Relaxed structures: ScN

In ScN, one Sc atom in 27 was replaced by Ge, Se or Rh. All runs used one cell of 54 atoms, in which the atoms and the lattice relaxed.

ScN (Fm-3m), relaxed in r2SCAN50:
{"group": "Fm-3m", "cell": {"a": 4.474}, "sites": [["N", "4b", 0, 0, 0.5], ["Sc", "4a", 0, 0, 0]]}

Ge substituting for Sc in ScN (Fm-3m), 1 in 27, relaxed in r2SCAN:
{"group": "Fm-3m", "cell": {"a": 13.455}, "sites": [["Ge", "4a", 0, 0, 0], ["N", "4b", 0, 0, 0.5], ["N", "24e", 0, 0, 0.16], ["N", "32f", 0.1664, 0.1664, 0.1664], ["N", "48i", 0, 0.1665, 0.3335], ["Sc", "24e", 0, 0, 0.3335], ["Sc", "32f", 0.1668, 0.1668, 0.3332], ["Sc", "48h", 0, 0.1666, 0.1666]]}

Ge substituting for Sc in ScN (Fm-3m), 1 in 27, relaxed in PBEsol:
{"group": "Fm-3m", "cell": {"a": 13.364}, "sites": [["Ge", "4a", 0, 0, 0], ["N", "4b", 0, 0, 0.5], ["N", "24e", 0, 0, 0.1607], ["N", "32f", 0.1664, 0.1664, 0.1664], ["N", "48i", 0, 0.1666, 0.3334], ["Sc", "24e", 0, 0, 0.3334], ["Sc", "32f", 0.1668, 0.1668, 0.3332], ["Sc", "48h", 0, 0.1667, 0.1667]]}

Se substituting for Sc in ScN (Fm-3m), 1 in 27, relaxed in r2SCAN:
{"group": "Fm-3m", "cell": {"a": 13.486}, "sites": [["N", "4b", 0, 0, 0.5], ["N", "24e", 0, 0, 0.1656], ["N", "32f", 0.1664, 0.1664, 0.1664], ["N", "48i", 0, 0.1665, 0.3335], ["Sc", "24e", 0, 0, 0.334], ["Sc", "32f", 0.1667, 0.1667, 0.3333], ["Sc", "48h", 0, 0.1672, 0.1672], ["Se", "4a", 0, 0, 0]]}

Se substituting for Sc in ScN (Fm-3m), 1 in 27, relaxed in PBEsol:
{"group": "Fm-3m", "cell": {"a": 13.391}, "sites": [["N", "4b", 0, 0, 0.5], ["N", "24e", 0, 0, 0.1652], ["N", "32f", 0.1664, 0.1664, 0.1664], ["N", "48i", 0, 0.1666, 0.3334], ["Sc", "24e", 0, 0, 0.3339], ["Sc", "32f", 0.1667, 0.1667, 0.3333], ["Sc", "48h", 0, 0.1672, 0.1672], ["Se", "4a", 0, 0, 0]]}

Se substituting for Sc in ScN (Fm-3m), 1 in 27, relaxed in HSE06:
{"group": "Fm-3m", "cell": {"a": 13.452}, "sites": [["N", "4b", 0, 0, 0.5], ["N", "24e", 0, 0, 0.1643], ["N", "32f", 0.1664, 0.1664, 0.1664], ["N", "48i", 0, 0.1665, 0.3335], ["Sc", "24e", 0, 0, 0.3342], ["Sc", "32f", 0.1668, 0.1668, 0.3332], ["Sc", "48h", 0, 0.167, 0.167], ["Se", "4a", 0, 0, 0]]}

Rh substituting for Sc in ScN (Fm-3m), 1 in 27, relaxed in r2SCAN:
{"group": "Fm-3m", "cell": {"a": 13.456}, "sites": [["N", "4b", 0, 0, 0.5], ["N", "24e", 0, 0, 0.1665], ["N", "32f", 0.1662, 0.1662, 0.1662], ["N", "48i", 0, 0.1665, 0.3335], ["Rh", "4a", 0, 0, 0], ["Sc", "24e", 0, 0, 0.333], ["Sc", "32f", 0.1664, 0.1664, 0.3336], ["Sc", "48h", 0, 0.1655, 0.1655]]}

Rh substituting for Sc in ScN (Fm-3m), 1 in 27, relaxed in PBEsol:
{"group": "Fm-3m", "cell": {"a": 13.36}, "sites": [["N", "4b", 0, 0, 0.5], ["N", "24e", 0, 0, 0.1662], ["N", "32f", 0.1662, 0.1662, 0.1662], ["N", "48i", 0, 0.1666, 0.3334], ["Rh", "4a", 0, 0, 0], ["Sc", "24e", 0, 0, 0.3327], ["Sc", "32f", 0.1664, 0.1664, 0.3336], ["Sc", "48h", 0, 0.1656, 0.1656]]}

Rh substituting for Sc in ScN (Fm-3m), 1 in 27, relaxed in r2SCAN50:
{"group": "Fm-3m", "cell": {"a": 13.382}, "sites": [["N", "4b", 0, 0, 0.5], ["N", "24e", 0, 0, 0.1657], ["N", "32f", 0.1663, 0.1663, 0.1663], ["N", "48i", 0, 0.1665, 0.3335], ["Rh", "4a", 0, 0, 0], ["Sc", "24e", 0, 0, 0.3331], ["Sc", "32f", 0.1665, 0.1665, 0.3335], ["Sc", "48h", 0, 0.1655, 0.1655]]}

Rh substituting for Sc in ScN (Fm-3m), 1 in 27, relaxed in HSE06:
{"group": "Fm-3m", "cell": {"a": 13.426}, "sites": [["N", "4b", 0, 0, 0.5], ["N", "24e", 0, 0, 0.1661], ["N", "32f", 0.1662, 0.1662, 0.1662], ["N", "48i", 0, 0.1665, 0.3335], ["Rh", "4a", 0, 0, 0], ["Sc", "24e", 0, 0, 0.333], ["Sc", "32f", 0.1664, 0.1664, 0.3336], ["Sc", "48h", 0, 0.1655, 0.1655]]}
